Relaxed structures from a DFT study of interstitial Cu in Ga2O3 (C2/m)

They can include metastable forms, forms that only their symmetry keeps from distorting, and reference structures, such as a clean host or a free molecule. Many lattices were held, and may come from another functional.

A supercell with the defect (1 Cu, 36 Ga and 54 O atoms, charge +1), relaxed in r2SCAN:
91
Lattice="0 9.1397 0 7.5287 4.5699 -5.651 -10.8849 0 -5.6579" pbc="T T T"
O -3.71 6.186 -9.973
O -3.708 12.17 -9.972
O -3.656 9.161 -9.922
Ga -2.843 4.62 -9.821
Ga -2.644 7.653 -9.64
Ga -2.671 10.682 -9.643
O -5.911 4.585 -9.111
O 0.253 6.054 -9.112
O -5.957 7.641 -9.096
O 0.22 9.129 -9.1
O -5.952 10.663 -9.117
O 0.515 12.132 -9.057
Cu -0.981 3.811 -8.482
O -2.48 4.625 -7.905
O -2.185 7.627 -7.863
O -2.218 10.702 -7.85
Ga -5.469 10.66 -7.356
Ga -5.459 4.588 -7.334
Ga 0.706 6.074 -7.319
Ga -5.459 7.639 -7.337
Ga 0.679 9.103 -7.323
Ga 0.877 12.136 -7.142
O -4.509 3.044 -7.014
O 1.743 4.586 -6.991
O -4.484 6.119 -7.016
O 1.691 7.595 -7.04
O -4.455 9.154 -7.038
O 1.745 10.57 -6.989
Ga -8.691 1.525 -6.722
Ga -8.685 4.571 -6.699
Ga 3.642 4.573 -6.693
Ga -2.582 6.142 -6.668
Ga -8.687 7.622 -6.711
Ga 3.599 7.615 -6.693
Ga -2.542 9.146 -6.703
Ga 3.647 10.627 -6.703
Ga -2.649 3.014 -6.595
O -6.789 1.521 -6.027
O -0.625 3.039 -5.995
O -6.79 4.572 -6.013
O 5.5 4.571 -6.006
O -0.667 6.062 -6.044
O -6.785 7.638 -6.003
O 5.482 7.628 -6.004
O -0.655 9.141 -6.016
O 5.495 10.657 -6.016
O -8.839 3.046 -5.295
O -2.709 4.548 -5.309
O -8.826 6.124 -5.268
O 3.424 6.099 -5.288
O -2.704 7.615 -5.299
O -8.869 9.148 -5.317
O 3.438 9.129 -5.301
O -2.704 10.665 -5.285
O 3.419 12.185 -5.298
Ga -6.844 9.173 -4.717
Ga -6.952 3.04 -4.608
Ga -0.807 4.564 -4.6
Ga -6.913 6.044 -4.643
Ga 5.272 6.129 -4.602
Ga -0.809 7.615 -4.612
Ga 5.321 9.141 -4.612
Ga -0.803 10.662 -4.59
Ga 5.277 12.183 -4.612
O -5.039 3.032 -4.273
O 1.101 4.567 -4.266
O -5.01 6.067 -4.295
O 1.095 7.618 -4.284
O -4.984 9.142 -4.297
O 1.105 10.667 -4.269
Ga -4.024 1.526 -3.956
Ga 2.103 3.048 -3.964
Ga -4.035 4.548 -3.975
Ga 2.089 6.096 -3.976
Ga -4.035 7.598 -3.977
Ga 2.104 9.139 -3.994
O -1.173 6.092 -3.459
O -1.188 9.136 -3.459
O -1.176 3.046 -3.441
O -3.541 1.524 -2.194
O 2.58 3.051 -2.194
O -3.537 4.545 -2.215
O 2.564 6.095 -2.194
O -3.582 7.601 -2.201
O 2.567 9.14 -2.212
Ga -0.713 3.048 -1.66
Ga -0.698 6.091 -1.678
Ga -0.712 9.138 -1.69
O 0.286 1.52 -1.384
O 0.296 4.569 -1.369
O 0.29 7.619 -1.388

A supercell with the defect (1 Cu, 64 Ga and 96 O atoms, charge +1), relaxed in r2SCAN:
161
Lattice="0 -12.1863 0 10.8849 0 5.6579 -2.7817 -6.0931 11.3065" pbc="T T T"
O -0.293 -7.597 1.383
O -0.294 -4.561 1.383
Ga 0.515 -12.143 1.488
Ga 0.713 -9.105 1.671
Ga 0.705 -6.079 1.668
Ga 0.689 -3.039 1.67
O 3.614 -10.699 2.191
O 3.563 -7.629 2.213
O 3.58 -4.574 2.206
O 3.875 -1.57 2.249
Cu 2.373 -0.762 2.828
O 0.872 -12.14 3.407
O 1.167 -9.136 3.449
O 1.184 -6.081 3.443
O 1.133 -3.011 3.464
Ga 4.058 -10.672 3.986
Ga 4.042 -7.631 3.988
Ga 4.034 -4.604 3.984
Ga 4.233 -1.567 4.168
O 5.096 -12.162 4.322
O 5.041 -9.15 4.273
O 5.04 -6.113 4.273
O 5.099 -3.135 4.323
Ga 7 -12.176 4.607
Ga 0.764 -10.614 4.644
Ga 6.953 -9.13 4.607
Ga 0.815 -7.602 4.601
Ga 6.955 -6.104 4.611
Ga 0.808 -4.574 4.608
Ga 7.005 -3.084 4.604
Ga 0.692 -13.749 4.721
O 2.722 -13.716 5.313
O 8.856 -12.184 5.299
O 2.681 -10.697 5.262
O 8.833 -9.121 5.3
O 2.701 -7.623 5.295
O 8.853 -6.097 5.306
O 2.698 -4.558 5.292
O 8.851 -3.056 5.298
O 0.63 -12.203 6.008
O 6.781 -10.654 6.016
O 0.644 -9.14 6.02
O 6.779 -7.612 6.008
O 0.649 -6.09 6.004
O 6.799 -4.588 6.013
O 0.633 -3.05 6.034
O 6.777 -1.525 6.015
Ga 2.541 -12.192 6.705
Ga 8.629 -10.625 6.709
Ga 2.538 -9.137 6.697
Ga 8.676 -7.605 6.702
Ga 2.541 -6.093 6.695
Ga 8.678 -4.581 6.707
Ga 2.545 -3.049 6.718
Ga 8.633 -1.534 6.706
O -1.688 -13.711 7.04
O 4.452 -12.192 7.036
O -1.683 -10.66 7.047
O 10.534 -10.575 6.99
O 4.444 -9.141 7.02
O -1.686 -7.617 7.038
O 4.448 -6.088 7.027
O -1.69 -4.58 7.038
O 4.458 -3.04 7.037
O 10.537 -1.548 6.991
Ga -0.714 -15.24 7.345
Ga -0.702 -12.187 7.342
Ga 5.441 -10.662 7.326
Ga -0.693 -9.136 7.338
Ga 5.445 -7.615 7.318
Ga -0.684 -6.098 7.319
Ga 5.458 -4.57 7.317
Ga 5.459 -13.708 7.35
O 2.177 -10.666 7.846
O 2.173 -13.71 7.866
O 8.339 -12.173 7.857
O 8.293 -9.112 7.871
O 2.173 -7.615 7.853
O 8.321 -6.092 7.869
O 2.178 -4.571 7.853
O 8.296 -3.058 7.86
O -0.213 -15.232 9.109
O 5.94 -13.705 9.116
O -0.208 -12.187 9.109
O 5.921 -10.663 9.1
O -0.212 -9.137 9.116
O 5.911 -7.617 9.095
O -0.207 -6.093 9.096
O 5.917 -4.566 9.098
Ga 2.649 -13.704 9.643
Ga 8.77 -12.171 9.644
Ga 2.658 -10.666 9.624
Ga 8.771 -9.116 9.643
Ga 2.667 -7.615 9.62
Ga 8.793 -6.091 9.644
Ga 2.679 -4.562 9.617
Ga 8.751 -3.064 9.637
O 3.655 -15.222 9.924
O 9.722 -13.721 9.95
O 3.651 -12.185 9.924
O 3.648 -9.142 9.914
O 9.793 -7.61 9.937
O 3.653 -6.091 9.922
O 9.785 -4.564 9.933
O 9.751 -10.64 9.955
Ga -0.58 -16.754 10.245
Ga 5.563 -15.232 10.268
Ga -0.576 -13.709 10.267
Ga 5.563 -12.182 10.272
Ga -0.573 -10.666 10.265
Ga 5.562 -9.139 10.26
Ga -0.576 -7.611 10.257
Ga 5.569 -6.093 10.256
O 1.333 -16.753 10.928
O 1.321 -10.663 10.942
O 7.446 -15.239 10.965
O 1.316 -13.713 10.958
O 7.451 -12.182 10.965
O 7.448 -9.134 10.959
O 1.335 -7.599 10.954
O 7.457 -6.095 10.95
O -0.756 -6.086 11.649
O -0.733 -15.245 11.67
O 5.393 -13.708 11.67
O -0.736 -12.18 11.667
O 5.402 -10.669 11.66
O -0.716 -9.105 11.7
O 5.4 -7.621 11.654
O 5.404 -4.564 11.655
Ga 1.274 -6.054 12.241
Ga 1.201 -9.189 12.318
Ga 7.287 -7.621 12.347
Ga 1.158 -15.229 12.354
Ga 7.281 -13.709 12.365
Ga 1.15 -12.202 12.362
Ga 7.289 -10.664 12.36
Ga 7.287 -4.571 12.351
O 3.065 -15.238 12.687
O 3.057 -12.192 12.684
O 3.099 -9.162 12.665
O 3.128 -6.082 12.67
Ga 4.099 -16.738 12.984
Ga 4.057 -13.711 12.977
Ga 4.079 -10.686 12.977
Ga 4.08 -7.631 12.975
O 6.933 -15.237 13.522
O 6.939 -12.185 13.525
O 6.929 -9.139 13.52
O 6.91 -6.098 13.504
O 4.557 -10.691 14.749
O 4.554 -16.745 14.76
O 4.529 -13.711 14.751
O 4.512 -7.63 14.762
Ga 7.392 -15.233 15.303
Ga 7.405 -12.187 15.303
Ga 7.409 -9.141 15.294
Ga 7.392 -6.095 15.269
O 8.392 -16.762 15.583
O 8.402 -13.714 15.593
O 8.406 -10.661 15.6
O 8.399 -7.611 15.584

A supercell with the defect (1 Cu, 36 Ga and 54 O atoms, charge +1), relaxed in HSE06:
91
Lattice="0 9.1259 0 7.529 4.563 -5.6313 -10.8985 0 -5.6559" pbc="T T T"
O -3.724 6.177 -9.962
O -3.72 12.154 -9.959
O -3.668 9.148 -9.909
Ga -2.866 4.615 -9.804
Ga -2.667 7.642 -9.627
Ga -2.693 10.667 -9.629
O -5.905 4.58 -9.091
O 0.267 6.041 -9.088
O -5.951 7.632 -9.075
O 0.233 9.113 -9.072
O -5.945 10.648 -9.098
O 0.513 12.114 -9.029
Cu -0.992 3.802 -8.463
O -2.496 4.617 -7.897
O -2.216 7.618 -7.855
O -2.25 10.69 -7.839
Ga -5.464 4.584 -7.317
Ga 0.71 6.064 -7.298
Ga -5.462 7.628 -7.32
Ga 0.684 9.089 -7.299
Ga -5.473 10.646 -7.34
Ga 0.883 12.116 -7.123
O -4.524 3.042 -6.999
O 1.737 4.577 -6.968
O -4.496 6.111 -7.001
O 1.685 7.583 -7.018
O -4.468 9.142 -7.022
O 1.741 10.554 -6.965
Ga -8.709 1.521 -6.715
Ga -8.699 4.565 -6.695
Ga 3.639 4.565 -6.678
Ga -2.589 6.133 -6.664
Ga -8.705 7.613 -6.704
Ga 3.596 7.603 -6.678
Ga -2.55 9.134 -6.697
Ga 3.646 10.609 -6.689
Ga -2.666 3.008 -6.58
O -6.803 1.516 -6.027
O -0.624 3.033 -5.992
O -6.805 4.569 -6.012
O 5.494 4.563 -5.999
O -0.674 6.051 -6.043
O -6.797 7.632 -6.001
O 5.478 7.617 -5.995
O -0.663 9.126 -6.015
O 5.49 10.639 -6.009
O -8.849 3.041 -5.281
O -2.715 4.536 -5.294
O -8.838 6.117 -5.253
O 3.425 6.092 -5.262
O -2.707 7.599 -5.283
O -8.888 9.134 -5.303
O 3.437 9.114 -5.276
O -2.709 10.652 -5.269
O 3.421 12.167 -5.272
Ga -6.846 9.16 -4.716
Ga -6.962 3.034 -4.598
Ga -0.807 4.555 -4.592
Ga -6.923 6.035 -4.632
Ga 5.27 6.122 -4.582
Ga -0.813 7.603 -4.6
Ga 5.32 9.128 -4.593
Ga -0.803 10.647 -4.58
Ga 5.277 12.166 -4.593
O -5.044 3.026 -4.273
O 1.102 4.561 -4.258
O -5.016 6.057 -4.294
O 1.093 7.606 -4.278
O -4.988 9.126 -4.296
O 1.105 10.65 -4.262
Ga -4.039 1.522 -3.955
Ga 2.095 3.044 -3.955
Ga -4.05 4.54 -3.976
Ga 2.079 6.087 -3.967
Ga -4.048 7.584 -3.978
Ga 2.095 9.124 -3.986
O -1.156 6.08 -3.451
O -1.173 9.123 -3.451
O -1.159 3.042 -3.432
O -3.567 1.52 -2.197
O 2.559 3.045 -2.188
O -3.561 4.536 -2.22
O 2.543 6.088 -2.189
O -3.607 7.588 -2.205
O 2.545 9.126 -2.207
Ga -0.708 3.044 -1.654
Ga -0.693 6.081 -1.672
Ga -0.708 9.124 -1.685
O 0.281 1.518 -1.378
O 0.293 4.562 -1.361
O 0.285 7.607 -1.382

A supercell with the defect (1 Cu, 36 Ga and 54 O atoms, charge +1), relaxed in PBEsol:
91
Lattice="0 9.148 0 7.5225 4.574 -5.6366 -10.8866 0 -5.6577" pbc="T T T"
O -3.717 6.192 -9.962
O -3.717 12.18 -9.961
O -3.661 9.171 -9.907
Ga -2.854 4.623 -9.818
Ga -2.654 7.661 -9.627
Ga -2.678 10.694 -9.629
O -5.924 4.589 -9.1
O 0.238 6.061 -9.099
O -5.97 7.649 -9.084
O 0.204 9.138 -9.084
O -5.967 10.672 -9.107
O 0.507 12.143 -9.038
Cu -0.989 3.812 -8.469
O -2.485 4.629 -7.9
O -2.182 7.633 -7.854
O -2.216 10.71 -7.839
Ga -5.458 4.592 -7.328
Ga 0.7 6.077 -7.309
Ga -5.459 7.645 -7.329
Ga 0.676 9.111 -7.311
Ga -5.469 10.669 -7.35
Ga 0.876 12.149 -7.12
O -4.513 3.046 -7.009
O 1.739 4.591 -6.977
O -4.487 6.124 -7.01
O 1.683 7.6 -7.031
O -4.46 9.162 -7.031
O 1.739 10.58 -6.977
Ga -8.694 1.526 -6.725
Ga -8.688 4.575 -6.699
Ga 3.639 4.577 -6.684
Ga -2.583 6.148 -6.663
Ga -8.689 7.629 -6.714
Ga 3.593 7.622 -6.684
Ga -2.545 9.153 -6.698
Ga 3.643 10.636 -6.695
Ga -2.653 3.013 -6.587
O -6.792 1.524 -6.024
O -0.628 3.041 -5.979
O -6.792 4.575 -6.009
O 5.496 4.575 -5.991
O -0.671 6.068 -6.032
O -6.787 7.645 -5.997
O 5.477 7.635 -5.989
O -0.658 9.148 -6.006
O 5.49 10.666 -6.002
O -8.843 3.049 -5.296
O -2.714 4.553 -5.305
O -8.83 6.13 -5.269
O 3.419 6.106 -5.278
O -2.708 7.622 -5.293
O 3.432 9.136 -5.291
O -8.872 9.156 -5.322
O -2.709 10.674 -5.278
O 3.413 12.196 -5.289
Ga -6.847 9.184 -4.714
Ga -6.955 3.045 -4.603
Ga -0.811 4.568 -4.588
Ga -6.917 6.049 -4.639
Ga 5.265 6.135 -4.585
Ga -0.812 7.622 -4.602
Ga 5.316 9.15 -4.596
Ga -0.806 10.671 -4.576
Ga 5.27 12.194 -4.596
O -5.041 3.035 -4.271
O 1.097 4.571 -4.256
O -5.013 6.073 -4.292
O 1.093 7.624 -4.276
O -4.987 9.151 -4.292
O 1.102 10.676 -4.259
Ga -4.031 1.528 -3.952
Ga 2.096 3.051 -3.956
Ga -4.041 4.552 -3.972
Ga 2.082 6.101 -3.968
Ga -4.042 7.605 -3.974
Ga 2.098 9.147 -3.987
O -1.183 6.098 -3.453
O -1.199 9.143 -3.453
O -1.188 3.05 -3.434
O -3.533 1.525 -2.195
O 2.585 3.054 -2.19
O -3.53 4.548 -2.217
O 2.569 6.1 -2.19
O -3.576 7.608 -2.202
O 2.574 9.148 -2.21
Ga -0.712 3.051 -1.657
Ga -0.696 6.096 -1.676
Ga -0.71 9.146 -1.688
O 0.284 1.522 -1.384
O 0.294 4.573 -1.367
O 0.289 7.626 -1.388
